Trigonal LaSc2AlN4 from first principles

LaSc2AlN4 was modelled from YSc2AlN4 (R3m; itself made from ScN by substitution) by replacing Y by La.

Method
Structure relaxed by r2SCAN in a DFT program. Also run on that structure: the hybrid HSE06. Relaxed separately: PBEsol and the machine-learned potential PET-OMAD-S.

Computing times, on virtual CPUs of a shared AMD EPYC server
Method | k-points | One run
r2SCAN | 12×12×12 | 2.8 min on 1 CPU
PBEsol | 12×12×12 | 82 s on 1 CPU
HSE06 | 7×7×7 | 96 s on 4 CPUs
PET-OMAD-S | n/a | under 1 s on 1 CPU
One run is the wall time to compute the 8-atom cell from scratch, at fixed geometry with those k-points, plus any analysis of its bands, orbitals and charges, which differs between methods.

The density of states is a broadened average over interpolated bands, and can be 20% or more from the value at the Fermi level itself.

Structure
The crystal is trigonal (R3m). Its primitive cell in fractional coordinates:
a, b, c = 3.239, 3.239, 10.85 Å; α, β, γ = 98.58°, 98.58°, 60°
N 0.6115 0.6115 0.8346
N 0.8758 0.8758 0.6275
N 0.1291 0.1291 0.3873
N 0.3824 0.3824 0.1472
Al 0.2447 0.2447 0.7342
Sc 0.5032 0.5032 0.5096
Sc 0.7561 0.7561 0.2683
La 0.9971 0.9971 0.9913

Properties
Property | r2SCAN | HSE06 | PBEsol | PET-OMAD-S
Band gap (eV) | 0.14 | 0.56 | 0.00 | n/a
Formation energy (eV/atom) | −1.585 | n/a | −1.498 | −1.505
Volume per atom (Å³) | 12.13 | n/a | 11.90 | 11.88
Bulk modulus (GPa) | n/a | n/a | 183 | 175
Density of states at E_F (states/eV per atom) | n/a | n/a | 0.06 | n/a
Shear modulus (GPa) | n/a | n/a | 97 | 67

Stability
At 0 K, PBEsol finds no imaginary vibration at the zone centre, though PET-OMAD-S finds it unstable, with imaginary vibration in a supercell of 32 atoms (down to 161i cm⁻¹).